Relaxed structures: Sc2TiGa9

One point defect at a time was put into Sc2TiGa9: Ga vacancy (site 2 of 4); Ti-on-Ga antisite (site 3 of 4). The perfect cell has 24 atoms. Its lattice was held, and the atoms relaxed.

Sc2TiGa9 (P4/mmm), relaxed in r2SCAN+rVV10:
{"group": "P4/mmm", "cell": {"a": 4.023, "c": 12.007}, "sites": [["Ga", "1c", 0.5, 0.5, 0], ["Ga", "2e", 0, 0.5, 0.5], ["Ga", "2h", 0.5, 0.5, 0.3315], ["Ga", "4i", 0, 0.5, 0.1615], ["Sc", "2g", 0, 0, 0.3295], ["Ti", "1a", 0, 0, 0]]}

A neutral Ga vacancy (site 2 of 4) in Sc2TiGa9 (P4/mmm), 24-atom cell, relaxed in r2SCAN:
{"group": "Fmmm", "cell": {"a": 8.077, "b": 8.077, "c": 24.112}, "sites": [["Ga", "4a", 0, 0, 0], ["Ga", "8d", 0.25, 0, 0.25], ["Ga", "8e", 0.25, 0.25, 0], ["Ga", "8i", 0, 0, 0.169], ["Ga", "8i", 0, 0, 0.3326], ["Ga", "16j", 0.25, 0.25, 0.1685], ["Ga", "16n", 0.2389, 0, 0.4212], ["Sc", "16m", 0, 0.243, 0.0853], ["Ti", "8c", 0, 0.25, 0.25]]}

A neutral Ga vacancy (site 2 of 4) in Sc2TiGa9 (P4/mmm), 24-atom cell, relaxed in PBEsol:
{"group": "Fmmm", "cell": {"a": 8.028, "b": 8.028, "c": 23.977}, "sites": [["Ga", "4a", 0, 0, 0], ["Ga", "8d", 0.25, 0, 0.25], ["Ga", "8e", 0.25, 0.25, 0], ["Ga", "8i", 0, 0, 0.1687], ["Ga", "8i", 0, 0, 0.3326], ["Ga", "16j", 0.25, 0.25, 0.1683], ["Ga", "16n", 0.2384, 0, 0.4212], ["Sc", "16m", 0, 0.2428, 0.0853], ["Ti", "8c", 0, 0.25, 0.25]]}

A neutral Ga vacancy (site 2 of 4) in Sc2TiGa9 (P4/mmm), 24-atom cell, relaxed in r2SCAN+rVV10:
{"group": "Fmmm", "cell": {"a": 8.045, "b": 8.045, "c": 24.014}, "sites": [["Ga", "4a", 0, 0, 0], ["Ga", "8d", 0.25, 0, 0.25], ["Ga", "8e", 0.25, 0.25, 0], ["Ga", "8i", 0, 0, 0.1689], ["Ga", "8i", 0, 0, 0.3326], ["Ga", "16j", 0.25, 0.25, 0.1684], ["Ga", "16n", 0.239, 0, 0.4212], ["Sc", "16m", 0, 0.2433, 0.0851], ["Ti", "8c", 0, 0.25, 0.25]]}

A neutral Ti-on-Ga antisite (site 3 of 4) in Sc2TiGa9 (P4/mmm), 24-atom cell, relaxed in r2SCAN:
{"group": "I4mm", "cell": {"a": 5.712, "c": 24.112}, "sites": [["Ga", "2a", 0, 0, 0], ["Ga", "2a", 0, 0, 0.1687], ["Ga", "2a", 0, 0, 0.333], ["Ga", "2a", 0, 0, 0.4971], ["Ga", "2a", 0, 0, 0.6654], ["Ga", "8c", 0.243, 0.243, 0.7508], ["Ga", "8c", 0.2435, 0.2435, 0.9184], ["Ga", "8c", 0.2494, 0.2494, 0.5808], ["Sc", "4b", 0, 0.5, 0.1635], ["Sc", "4b", 0, 0.5, 0.3351], ["Ti", "2a", 0, 0, 0.8353], ["Ti", "4b", 0, 0.5, 0.0016]]}

A neutral Ti-on-Ga antisite (site 3 of 4) in Sc2TiGa9 (P4/mmm), 24-atom cell, relaxed in PBEsol:
{"group": "I4mm", "cell": {"a": 5.677, "c": 23.977}, "sites": [["Ga", "2a", 0, 0, 0.0002], ["Ga", "2a", 0, 0, 0.1685], ["Ga", "2a", 0, 0, 0.3333], ["Ga", "2a", 0, 0, 0.4971], ["Ga", "2a", 0, 0, 0.6656], ["Ga", "8c", 0.2436, 0.2436, 0.7509], ["Ga", "8c", 0.2438, 0.2438, 0.9181], ["Ga", "8c", 0.2493, 0.2493, 0.581], ["Sc", "4b", 0, 0.5, 0.1637], ["Sc", "4b", 0, 0.5, 0.335], ["Ti", "2a", 0, 0, 0.835], ["Ti", "4b", 0, 0.5, 0.0014]]}

A neutral Ti-on-Ga antisite (site 3 of 4) in Sc2TiGa9 (P4/mmm), 24-atom cell, relaxed in r2SCAN+rVV10:
{"group": "I4mm", "cell": {"a": 5.689, "c": 24.014}, "sites": [["Ga", "2a", 0, 0, 0], ["Ga", "2a", 0, 0, 0.1685], ["Ga", "2a", 0, 0, 0.3331], ["Ga", "2a", 0, 0, 0.4972], ["Ga", "2a", 0, 0, 0.6654], ["Ga", "8c", 0.2434, 0.2434, 0.7508], ["Ga", "8c", 0.2438, 0.2438, 0.9184], ["Ga", "8c", 0.2495, 0.2495, 0.5808], ["Sc", "4b", 0, 0.5, 0.1636], ["Sc", "4b", 0, 0.5, 0.3351], ["Ti", "2a", 0, 0, 0.8352], ["Ti", "4b", 0, 0.5, 0.0015]]}
